Relaxed structures: Hf2Zn2Ga

In Hf2Zn2Ga, one Ga atom in 6 was replaced by Sn or Hg. All runs used one cell of 30 atoms, in which the atoms and the lattice relaxed.

Hf2Zn2Ga (P4/mbm), relaxed in PBEsol (VASP):
{"group": "P4/mbm", "cell": {"a": 6.422, "c": 4.112}, "sites": [["Ga", "2b", 0, 0, 0.5], ["Hf", "4g", 0.1684, 0.6684, 0], ["Zn", "4h", 0.132, 0.368, 0.5]]}

Hf2Zn2Ga (P4/mbm), relaxed in BEEF-vdW (VASP):
{"group": "P4/mbm", "cell": {"a": 6.516, "c": 4.196}, "sites": [["Ga", "2b", 0, 0, 0.5], ["Hf", "4g", 0.1684, 0.6684, 0], ["Zn", "4h", 0.1323, 0.3677, 0.5]]}

Sn substituting for Ga in Hf2Zn2Ga (P4/mbm), 1 in 6, relaxed in r2SCAN (VASP):
{"group": "P4/m", "cell": {"a": 6.491, "c": 12.422}, "sites": [["Ga", "1c", 0.5, 0.5, 0], ["Ga", "2g", 0, 0, 0.3332], ["Ga", "2h", 0.5, 0.5, 0.333], ["Hf", "4k", 0.1686, 0.668, 0.5], ["Hf", "8l", 0.1701, 0.6663, 0.1694], ["Sn", "1a", 0, 0, 0], ["Zn", "4j", 0.1386, 0.3806, 0], ["Zn", "8l", 0.1312, 0.3678, 0.3345]]}

Sn substituting for Ga in Hf2Zn2Ga (P4/mbm), 1 in 6, relaxed in PBEsol (VASP):
{"group": "P4/m", "cell": {"a": 6.466, "c": 12.314}, "sites": [["Ga", "1c", 0.5, 0.5, 0], ["Ga", "2g", 0, 0, 0.3335], ["Ga", "2h", 0.5, 0.5, 0.3329], ["Hf", "4k", 0.1687, 0.668, 0.5], ["Hf", "8l", 0.1702, 0.6665, 0.1692], ["Sn", "1a", 0, 0, 0], ["Zn", "4j", 0.1385, 0.3804, 0], ["Zn", "8l", 0.1311, 0.3679, 0.3344]]}

Sn substituting for Ga in Hf2Zn2Ga (P4/mbm), 1 in 6, relaxed in BEEF-vdW (VASP):
{"group": "P4/m", "cell": {"a": 6.566, "c": 12.552}, "sites": [["Ga", "1c", 0.5, 0.5, 0], ["Ga", "2g", 0, 0, 0.3331], ["Ga", "2h", 0.5, 0.5, 0.3326], ["Hf", "4k", 0.1687, 0.668, 0.5], ["Hf", "8l", 0.1698, 0.6667, 0.1692], ["Sn", "1a", 0, 0, 0], ["Zn", "4j", 0.139, 0.3804, 0], ["Zn", "8l", 0.1315, 0.3677, 0.3344]]}

Hg substituting for Ga in Hf2Zn2Ga (P4/mbm), 1 in 6, relaxed in r2SCAN (VASP):
{"group": "P4/m", "cell": {"a": 6.482, "c": 12.406}, "sites": [["Ga", "1c", 0.5, 0.5, 0], ["Ga", "2g", 0, 0, 0.3333], ["Ga", "2h", 0.5, 0.5, 0.3338], ["Hf", "4k", 0.1687, 0.667, 0.5], ["Hf", "8l", 0.1694, 0.6668, 0.1687], ["Hg", "1a", 0, 0, 0], ["Zn", "4j", 0.1358, 0.3748, 0], ["Zn", "8l", 0.1314, 0.3676, 0.3339]]}

Hg substituting for Ga in Hf2Zn2Ga (P4/mbm), 1 in 6, relaxed in PBEsol (VASP):
{"group": "P4/m", "cell": {"a": 6.461, "c": 12.289}, "sites": [["Ga", "1c", 0.5, 0.5, 0], ["Ga", "2g", 0, 0, 0.333], ["Ga", "2h", 0.5, 0.5, 0.3343], ["Hf", "4k", 0.1689, 0.6671, 0.5], ["Hf", "8l", 0.1698, 0.6666, 0.1684], ["Hg", "1a", 0, 0, 0], ["Zn", "4j", 0.1357, 0.3746, 0], ["Zn", "8l", 0.1314, 0.3676, 0.3338]]}

Hg substituting for Ga in Hf2Zn2Ga (P4/mbm), 1 in 6, relaxed in BEEF-vdW (VASP):
{"group": "P4/m", "cell": {"a": 6.563, "c": 12.531}, "sites": [["Ga", "1c", 0.5, 0.5, 0], ["Ga", "2g", 0, 0, 0.333], ["Ga", "2h", 0.5, 0.5, 0.3345], ["Hf", "4k", 0.1688, 0.6672, 0.5], ["Hf", "8l", 0.1702, 0.6661, 0.1687], ["Hg", "1a", 0, 0, 0], ["Zn", "4j", 0.1362, 0.375, 0], ["Zn", "8l", 0.1316, 0.3673, 0.3339]]}
